Relaxed structures: Mg3Zn2O5

In Mg3Zn2O5, every Zn atom was replaced by Cu, Cd or Sn. Each began in the structure of Mg3Zn2O5, and the atoms and the lattice relaxed within its symmetry.

Mg3Cd2O5 (Immm), relaxed in PBE:
{"group": "Immm", "cell": {"a": 3.123, "b": 4.492, "c": 16.069}, "sites": [["Cd", "4i", 0, 0, 0.1972], ["Mg", "2a", 0, 0, 0], ["Mg", "4i", 0, 0, 0.4077], ["O", "2d", 0, 0.5, 0], ["O", "4j", 0, 0.5, 0.1852], ["O", "4j", 0, 0.5, 0.4117]]}

Mg3Cd2O5 (Immm), held on the lattice of Mg3Zn2O5, relaxed in PBE:
{"group": "Immm", "cell": {"a": 3.036, "b": 4.281, "c": 15.14}, "sites": [["Cd", "4i", 0, 0, 0.1989], ["Mg", "2a", 0, 0, 0], ["Mg", "4i", 0, 0, 0.408], ["O", "2d", 0, 0.5, 0], ["O", "4j", 0, 0.5, 0.1838], ["O", "4j", 0, 0.5, 0.4115]]}
